Relaxed structures: Pt

A uniaxial stress strained pure Pt along [110]. Positive strain is tensile. The atoms and the rest of the lattice relaxed, so that the only stress is the imposed one.

Pt (Fm-3m), -0.8% uniaxial strain along [110], relaxed in PBEsol (our DFT code):
{"group": "Immm", "cell": {"a": 2.748, "b": 2.777, "c": 3.934}, "sites": [["Pt", "2a", 0, 0, 0]]}

Pt (Fm-3m), -0.8% uniaxial strain along [110], relaxed in PW91 (GPAW):
{"group": "Immm", "cell": {"a": 2.788, "b": 2.815, "c": 3.991}, "sites": [["Pt", "2a", 0, 0, 0]]}

Pt (Fm-3m), -0.8% uniaxial strain along [110], relaxed in r2SCAN (our DFT code):
{"group": "Immm", "cell": {"a": 2.764, "b": 2.795, "c": 3.956}, "sites": [["Pt", "2a", 0, 0, 0]]}

Pt (Fm-3m), -0.8% uniaxial strain along [110], relaxed in LDA (SIESTA):
{"group": "Immm", "cell": {"a": 2.729, "b": 2.755, "c": 3.912}, "sites": [["Pt", "2a", 0, 0, 0]]}

Pt (Fm-3m), -1.6% uniaxial strain along [110], relaxed in PBEsol (our DFT code):
{"group": "Immm", "cell": {"a": 2.726, "b": 2.783, "c": 3.949}, "sites": [["Pt", "2a", 0, 0, 0]]}

Pt (Fm-3m), -1.6% uniaxial strain along [110], relaxed in PW91 (GPAW):
{"group": "Immm", "cell": {"a": 2.765, "b": 2.821, "c": 4.008}, "sites": [["Pt", "2a", 0, 0, 0]]}

Pt (Fm-3m), -1.6% uniaxial strain along [110], relaxed in r2SCAN (our DFT code):
{"group": "Immm", "cell": {"a": 2.742, "b": 2.804, "c": 3.968}, "sites": [["Pt", "2a", 0, 0, 0]]}

Pt (Fm-3m), -1.6% uniaxial strain along [110], relaxed in LDA (SIESTA):
{"group": "Immm", "cell": {"a": 2.707, "b": 2.759, "c": 3.93}, "sites": [["Pt", "2a", 0, 0, 0]]}

Pt (Fm-3m), -2.4% uniaxial strain along [110], relaxed in PBEsol (our DFT code):
{"group": "Immm", "cell": {"a": 2.704, "b": 2.79, "c": 3.962}, "sites": [["Pt", "2a", 0, 0, 0]]}

Pt (Fm-3m), -2.4% uniaxial strain along [110], relaxed in PW91 (GPAW):
{"group": "Immm", "cell": {"a": 2.743, "b": 2.827, "c": 4.023}, "sites": [["Pt", "2a", 0, 0, 0]]}

Pt (Fm-3m), -2.4% uniaxial strain along [110], relaxed in r2SCAN (our DFT code):
{"group": "Immm", "cell": {"a": 2.72, "b": 2.816, "c": 3.976}, "sites": [["Pt", "2a", 0, 0, 0]]}

Pt (Fm-3m), -2.4% uniaxial strain along [110], relaxed in LDA (SIESTA):
{"group": "Immm", "cell": {"a": 2.685, "b": 2.763, "c": 3.946}, "sites": [["Pt", "2a", 0, 0, 0]]}

Pt (Fm-3m), -2.4% uniaxial strain along [110], other dimensions held, relaxed in PBEsol (our DFT code):
{"group": "Immm", "cell": {"a": 2.704, "b": 2.77, "c": 3.918}, "sites": [["Pt", "2a", 0, 0, 0]]}

Pt (Fm-3m), -2.4% uniaxial strain along [110], other dimensions held, relaxed in PW91 (GPAW):
{"group": "Immm", "cell": {"a": 2.743, "b": 2.81, "c": 3.974}, "sites": [["Pt", "2a", 0, 0, 0]]}

Pt (Fm-3m), -2.4% uniaxial strain along [110], other dimensions held, relaxed in r2SCAN (our DFT code):
{"group": "Immm", "cell": {"a": 2.72, "b": 2.787, "c": 3.941}, "sites": [["Pt", "2a", 0, 0, 0]]}

Pt (Fm-3m), -2.4% uniaxial strain along [110], other dimensions held, relaxed in LDA (SIESTA):
{"group": "Immm", "cell": {"a": 2.685, "b": 2.751, "c": 3.89}, "sites": [["Pt", "2a", 0, 0, 0]]}
